Crystal record: Li2TlGaSe4 (I-42m)

Li2TlGaSe4 was derived from Li2TlGaSe4 (I-4) by rearranging the Li and Tl atoms into a pattern of space group I-42m.

We optimised the atoms and lattice with plane-wave HSE06 in VASP, keeping the symmetry. For comparison we relaxed it with r2SCAN (VASP) and the machine-learned potential PET-MAD-S 1.6.

Computing times, on virtual CPUs of a shared Intel Xeon server
Method | k-points | One run
HSE06 (VASP) | 3×3×3 | 5.7 min on 4 CPUs
r2SCAN (VASP) | 7×7×7 | 4 min on 2 CPUs
SCAN (VASP) | 7×7×7 | 4 min on 2 CPUs
r2SCAN0 (VASP) | 3×3×3 | 3.1 min on 12 CPUs
PET-MAD-S 1.6 | n/a | under 1 s on 1 CPU
One run is the wall time to compute the 8-atom cell from scratch, at fixed geometry with those k-points, plus any analysis of its bands, orbitals and charges, which differs between methods. Semilocal runs correct the energies, forces and stresses of HSE06 (VASP) and r2SCAN0 (VASP) for a coarse k-mesh, and a single run's time leaves them out.

Spin-orbit coupling is left out of the properties listed below, though the crystal holds Tl. The HSE06 k-mesh is coarse, which can put its gap about 0.05 eV off.

The crystal is tetragonal (I-42m). Its primitive cell in POSCAR format:
Li2TlGaSe4
1.0
6.0055 0 -4.0819
6.0055 0 4.0819
-6.0055 -4.0819 0
Li Tl Ga Se
2 1 1 4
Direct
0 0 0
0.5 0.5 0
0.75 0.25 0.5
0.25 0.75 0.5
0.6072 0.6453 0.5
0.3547 0.8547 0.9619
0.1453 0.1072 0.5
0.8928 0.3928 0.0381

Li has 4 Se at 2.53 Å; Tl has 4 Se at 2.67 Å; Ga has 4 Se at 2.42 Å.

At 0 K, PET-MAD-S 1.6 finds no imaginary vibration in a supercell of 64 atoms.

Property | HSE06 | r2SCAN | PET-MAD-S 1.6
Band gap (eV) | 1.59 | 1.03 | n/a
Formation energy (eV/atom) | −0.879 | −0.902 | −0.898
Volume per atom (Å³) | 25.02 | 25.00 | 25.02
Bulk modulus (GPa) | n/a | n/a | 37
Harmonic-mean electron mass (m_e) | 0.172 | 0.163 | n/a
Harmonic-mean hole mass (m_e) | 0.42 | 0.40 | n/a

In HSE06 the gap is direct; the valence edge is mainly Se p; the conduction edge is mainly Se p, Tl s and Se s. r2SCAN0 typically makes a semiconductor's gap 0.7 eV too wide. The hybrid r2SCAN0 in the program VASP disagrees on the band gap, giving 2.40 eV.